Relaxed structures: Y8IrZn2

One point defect at a time was put into Y8IrZn2: Zn vacancy; Y-on-Zn antisite; Ir interstitial. The perfect cell has 33 atoms. Its lattice was held, and the atoms relaxed.

Y8IrZn2 (P-1), relaxed in r2SCAN:
{"group": "P-1", "cell": {"a": 5.112, "b": 6.719, "c": 9.199, "alpha": 104.39, "beta": 106.13, "gamma": 90.0}, "sites": [["Ir", "1a", 0, 0, 0], ["Y", "2i", 0.0876, 0.4341, 0.1756], ["Y", "2i", 0.16, 0.968, 0.3197], ["Y", "2i", 0.2978, 0.6755, 0.5956], ["Y", "2i", 0.4703, 0.2093, 0.9409], ["Zn", "2i", 0.311, 0.2667, 0.6223]]}

Y8IrZn2 (P-1), relaxed in PBEsol:
{"group": "P-1", "cell": {"a": 5.029, "b": 6.649, "c": 9.041, "alpha": 104.42, "beta": 106.15, "gamma": 90.0}, "sites": [["Ir", "1a", 0, 0, 0], ["Y", "2i", 0.0892, 0.4365, 0.1786], ["Y", "2i", 0.1597, 0.9671, 0.3195], ["Y", "2i", 0.2983, 0.6803, 0.5966], ["Y", "2i", 0.4716, 0.212, 0.9432], ["Zn", "2i", 0.3115, 0.27, 0.623]]}

A neutral Zn vacancy in Y8IrZn2 (P-1), 33-atom cell, relaxed in r2SCAN:
32
Lattice="1.749 -5.1124 -6.4875 -8.8362 2.5562 -0.0148 1.749 10.2249 -6.4875" pbc="T T T"
Ir -5.305 7.654 -12.927
Y -2.349 4.935 -10.891
Y -4.473 7.723 -10.186
Y 0.959 -0.002 -9.267
Y 1.021 4.993 -9.315
Y -1.096 7.683 -9.326
Y -1.258 2.532 -8.491
Zn -3.315 5.115 -8.283
Zn -3.329 10.243 -8.278
Zn -3.303 0.004 -8.209
Y -6.211 5.119 -7.799
Y -6.227 10.246 -7.811
Y -6.189 -0.029 -7.669
Y -4.251 2.634 -6.741
Y -4.114 7.642 -6.736
Y -4.008 -2.606 -6.45
Ir -7.033 7.674 -6.484
Ir 1.697 0.003 -6.417
Y -1.084 5.285 -6.424
Y -1.141 10.002 -6.442
Y -1.189 0.009 -6.236
Y 0.53 -2.617 -5.067
Y 0.798 2.577 -5.111
Y 0.904 7.664 -5.049
Zn -2.083 2.676 -4.822
Zn -2.023 7.6 -4.646
Y -4.169 0.183 -4.439
Y -4.042 5.109 -4.385
Y -6.27 7.593 -3.673
Y -6.362 2.573 -3.615
Y -0.783 0.122 -2.759
Y -2.995 2.585 -2.135

A neutral Zn vacancy in Y8IrZn2 (P-1), 33-atom cell, relaxed in PBEsol:
32
Lattice="1.7266 -5.0294 -6.4214 -8.684 2.5147 -0.0041 1.7266 10.0589 -6.4214" pbc="T T T"
Ir -5.179 7.531 -12.777
Y -2.303 4.858 -10.803
Y -4.381 7.599 -10.045
Y 0.94 0.001 -9.189
Y 0.99 4.921 -9.242
Y -1.081 7.557 -9.197
Y -1.227 2.492 -8.367
Zn -3.255 5.031 -8.21
Zn -3.255 10.081 -8.201
Zn -3.247 -0.001 -8.141
Y -6.116 5.041 -7.724
Y -6.119 10.081 -7.741
Y -6.099 -0.03 -7.605
Y -4.187 2.584 -6.671
Y -4.027 7.519 -6.654
Y -3.931 -2.56 -6.37
Y -1.052 5.205 -6.355
Ir -6.897 7.549 -6.408
Y -1.095 9.841 -6.374
Ir 1.663 -0.004 -6.345
Y -1.17 0.004 -6.178
Y 0.557 -2.562 -4.983
Y 0.805 2.53 -5.032
Y 0.92 7.539 -4.975
Zn -2.042 2.629 -4.764
Zn -1.975 7.482 -4.572
Y -4.107 0.18 -4.418
Y -3.971 5.02 -4.366
Y -6.136 7.471 -3.611
Y -6.227 2.531 -3.543
Y -0.776 0.107 -2.758
Y -2.931 2.537 -2.09

A neutral Y-on-Zn antisite in Y8IrZn2 (P-1), 33-atom cell, relaxed in r2SCAN:
33
Lattice="1.749 -5.1124 -6.4875 -8.8362 2.5562 -0.0148 1.749 10.2249 -6.4875" pbc="T T T"
Y -2.34 5.068 -10.914
Y -4.555 7.664 -10.223
Y 0.927 -0.008 -9.333
Y 0.843 5.044 -9.259
Y -1.33 2.487 -8.594
Y -1.369 7.667 -8.407
Zn -3.266 5.094 -8.231
Y -6.048 0.02 -8.114
Zn -3.169 -0.006 -8.134
Zn -3.311 10.252 -8.128
Y -6.295 10.224 -7.99
Y -6.153 5.098 -7.923
Y -4.283 -2.55 -6.736
Y -4.157 2.568 -6.659
Y -4.267 7.645 -6.715
Ir -6.957 2.593 -6.591
Ir -7.065 12.707 -6.556
Ir 1.717 5.132 -6.499
Y -0.955 0.1 -6.208
Y -1.185 5.071 -6.247
Y -1.068 10.166 -6.221
Y 1.103 -2.578 -5.398
Y 0.904 2.625 -5.217
Y 0.845 7.625 -5.161
Zn -2.098 7.61 -4.75
Y -1.949 -2.535 -4.643
Zn -2.036 2.598 -4.621
Y -4.185 5.084 -4.384
Y -4.079 0.073 -4.33
Y -6.392 2.532 -3.719
Y -6.312 7.691 -3.699
Y -0.927 0.093 -2.772
Y -3.087 2.625 -1.96

A neutral Y-on-Zn antisite in Y8IrZn2 (P-1), 33-atom cell, relaxed in PBEsol:
33
Lattice="1.7266 -5.0294 -6.4214 -8.684 2.5147 -0.0041 1.7266 10.0589 -6.4214" pbc="T T T"
Y -2.294 4.982 -10.831
Y -4.436 7.542 -10.088
Y 0.911 -0.008 -9.252
Y 0.835 4.976 -9.184
Y -1.271 2.457 -8.481
Y -1.324 7.548 -8.284
Zn -3.207 5.02 -8.168
Zn -3.127 -0.001 -8.088
Zn -3.24 10.071 -8.075
Y -5.978 0.012 -7.985
Y -6.174 10.057 -7.895
Y -6.068 5.021 -7.84
Y -4.189 -2.51 -6.671
Y -4.08 2.53 -6.603
Y -4.183 7.518 -6.647
Ir -6.846 2.549 -6.501
Ir -6.937 12.511 -6.471
Ir 1.695 5.045 -6.426
Y -0.959 0.092 -6.156
Y -1.148 4.987 -6.186
Y -1.044 10.01 -6.153
Y 1.07 -2.529 -5.283
Y 0.903 2.568 -5.131
Y 0.858 7.507 -5.079
Zn -2.047 7.49 -4.692
Y -1.945 -2.494 -4.584
Zn -1.999 2.552 -4.575
Y -4.085 5.003 -4.362
Y -4.011 0.073 -4.323
Y -6.244 2.502 -3.644
Y -6.173 7.555 -3.629
Y -0.911 0.075 -2.761
Y -3.002 2.571 -1.927

A neutral Ir interstitial in Y8IrZn2 (P-1), 33-atom cell, relaxed in r2SCAN:
34
Lattice="1.749 -5.1124 -6.4875 -8.8362 2.5562 -0.0148 1.749 10.2249 -6.4875" pbc="T T T"
Y -2.245 4.994 -10.921
Y -4.798 7.381 -10.363
Zn 1.414 2.643 -10.26
Y 0.744 -0.046 -9.176
Y 0.856 5.317 -9.052
Y -1.55 7.69 -8.735
Y -5.726 10.373 -8.592
Y -1.29 2.637 -8.485
Zn -3.213 -0.026 -8.192
Zn -3.325 5.093 -8.237
Zn -2.977 10.253 -8.069
Y -6.095 -0.015 -8.025
Y -6.23 5.034 -7.709
Y -4.392 7.771 -6.838
Y -4.191 -2.586 -6.667
Y -4.239 2.515 -6.707
Ir 1.681 0.025 -6.524
Ir 1.611 4.828 -6.415
Y -1.257 -0.002 -6.131
Y -1.3 5.378 -6.112
Y 1.326 7.557 -6.008
Y -0.988 9.942 -5.984
Y 0.887 -2.507 -5.384
Y 0.61 2.575 -5.062
Zn -1.991 -2.651 -4.759
Zn -2.265 2.638 -4.668
Ir -2.622 7.633 -4.742
Y -4.412 -0.042 -4.406
Y -4.184 5.301 -4.419
Y -6.315 2.711 -3.823
Y -6.449 7.802 -3.708
Y -0.938 -0.095 -2.75
Y -3.112 2.468 -1.975
Ir -8.743 2.668 -0.167

A neutral Ir interstitial in Y8IrZn2 (P-1), 33-atom cell, relaxed in PBEsol:
34
Lattice="1.7266 -5.0294 -6.4214 -8.684 2.5147 -0.0041 1.7266 10.0589 -6.4214" pbc="T T T"
Y -2.197 4.942 -10.795
Zn 1.472 2.57 -10.19
Y -4.691 7.259 -10.236
Y 0.698 -0.037 -9.099
Y 0.84 5.2 -8.967
Y -1.484 7.565 -8.587
Y -5.622 10.165 -8.566
Y -1.253 2.6 -8.37
Zn -3.154 -0.037 -8.126
Zn -3.246 5.014 -8.124
Y -6.01 0.002 -7.957
Zn -2.906 10.086 -7.998
Y -6.118 4.944 -7.624
Y -4.322 7.668 -6.775
Y -4.136 -2.569 -6.631
Y -4.161 2.463 -6.628
Ir 1.652 0.025 -6.456
Ir 1.589 4.724 -6.338
Y -1.235 0.011 -6.069
Y -1.248 5.298 -6.021
Y 1.379 7.459 -5.998
Y -0.964 9.781 -5.902
Y 0.872 -2.451 -5.317
Y 0.616 2.515 -4.975
Zn -1.973 -2.594 -4.695
Ir -2.586 7.524 -4.671
Zn -2.231 2.597 -4.577
Y -4.323 -0.074 -4.378
Y -4.144 5.219 -4.404
Y -6.179 2.645 -3.749
Y -6.345 7.713 -3.647
Y -0.924 -0.096 -2.75
Y -3.028 2.417 -1.886
Ir -8.617 2.674 -0.152
